Crystal record: Sr2CaGa2As4 (C2/m)

This crystal was modelled from Sr2CaIn2As4 (C2/m) by replacing In by Ga.

Method
Structure relaxed by r2SCAN in the program VASP. Also run on that structure: the hybrid HSE06 (VASP). Relaxed separately: PBEsol (GPAW) and the machine-learned potential PET-MAD-S 1.6.

Computing times, on virtual CPUs of a shared Intel Xeon server
Method | k-points | One run
r2SCAN (VASP) | 8×5×8 | not given
r2SCAN (GPAW) | 8×5×8 | 15 min on 8 CPUs
PBEsol (GPAW) | 8×5×8 | 4 min on 6 CPUs
HSE06 (VASP) | 4×3×4 | not given
PET-MAD-S 1.6 | n/a | under 1 s on 1 CPU
One run is the wall time to compute the 9-atom cell from scratch, at fixed geometry with those k-points, plus any analysis of its bands, orbitals and charges, which differs between methods.

The density of states is a broadened average over interpolated bands, and can be 20% or more from the value at the Fermi level itself.

Structure
The crystal is monoclinic, C2/m (No. 12), with a = 15.674 Å, b = 4.114 Å, c = 7.476 Å, β = 108.9°. Its sites are Ca 2a (0, 0, 0); As 4i (0.2131, 0, 0.197), 4i (0.4755, 0, 0.266); Sr 4i (0.1250, 0, 0.547); Ga 4i (0.3325, 0, 0.016).

Stability
At 0 K, PET-MAD-S 1.6 finds no imaginary vibration in a supercell of 18 atoms.

Properties
Property | Method and value
Band gap (eV) | r2SCAN gives 0.09, HSE06 gives 0.40, PBEsol gives 0.00
Formation energy (eV/atom) | r2SCAN gives −1.013, PBEsol gives −0.848, PET-MAD-S 1.6 gives −1.015
Volume per atom (Å³) | r2SCAN gives 25.35, PBEsol gives 24.62, PET-MAD-S 1.6 gives 25.28
Bulk modulus (GPa) | PET-MAD-S 1.6 gives 45
Density of states at E_F (states/eV per atom) | PBEsol gives 0.12

The r2SCAN gap is so narrow that the bands may be crossed or inverted.